Monoclinic Ba4SeS3I4 from first principles

Ba4SeS3I4 was built from BaSI (C2/m) by replacing 25% of the S by Se in an ordered pattern.

The geometry is from HSE06 (our DFT code, 420 eV cutoff) under symmetry constraints. Single-point runs followed with G0W0@PBEsol (VASP). Values from r2SCAN (our DFT code) follow a separate relaxation.

Computing times, on virtual CPUs of a shared AMD EPYC server
Method | k-points | One run
HSE06 (our DFT code) | 3×3×3 | 2.7 min on 2 CPUs
r2SCAN (our DFT code) | 4×4×4 | 3.2 min on 1 CPU
G0W0@PBEsol (VASP) | 2×2×2 | not given
evGW@r2SCAN (VASP) | 2×2×2 | not given
One run is the wall time to compute the 12-atom cell from scratch, at fixed geometry with those k-points, plus any analysis of its bands, orbitals and charges, which differs between methods. Semilocal runs correct the energies, forces and stresses of HSE06 (our DFT code) for a coarse k-mesh, and a single run's time leaves them out.

The G0W0@PBEsol gap is rough, as its basis and k-mesh aren't fully converged. Spin-orbit coupling is left out of the properties listed below, though the crystal holds I. The formation energy's elemental references include the I2 molecule and the S8 molecule. The HSE06 k-mesh is coarse, which can put its gap about 0.05 eV off.

Property | HSE06 | G0W0@PBEsol | r2SCAN
Band gap (eV) | 2.23 | 2.80 | 1.39
Formation energy (eV/atom) | −1.825 | n/a | −1.937
Volume per atom (Å³) | 38.16 | n/a | 37.87
Harmonic-mean hole mass (m_e) | n/a | n/a | 1.47

In HSE06 the gap is indirect. evGW@r2SCAN tends to overestimate gaps. The self-consistent evGW@r2SCAN in the program VASP gives a band gap of 3.51 eV.

At 0 K, HSE06 finds no imaginary vibration at the zone centre. Its HSE06 energy of mixing from BaSI and BaSeI in the C2/m structure is +5 meV/atom.

The crystal is monoclinic (C2). Its primitive cell in extended XYZ format, in Å:
12
Lattice="0 6.2787 0 -8.169 0 -0.0844 3.326 3.1394 8.9614" pbc="T T T"
Se -4.085 5.182 -0.042
S 0 2.071 0
S -4.085 1.141 -0.042
S 0 4.171 0
I -6.695 6.245 3.204
I -2.615 3.168 3.249
I -2.228 6.307 5.628
I 1.852 3.106 5.673
Ba 1.116 6.239 6.979
Ba -3.032 3.181 6.938
Ba -1.811 6.32 1.939
Ba -5.96 3.099 1.898

Ba has 4 I at 3.47 to 3.71, 3 S at 3.14 to 3.41 and 1 Se at 3.22 to 3.41 Å.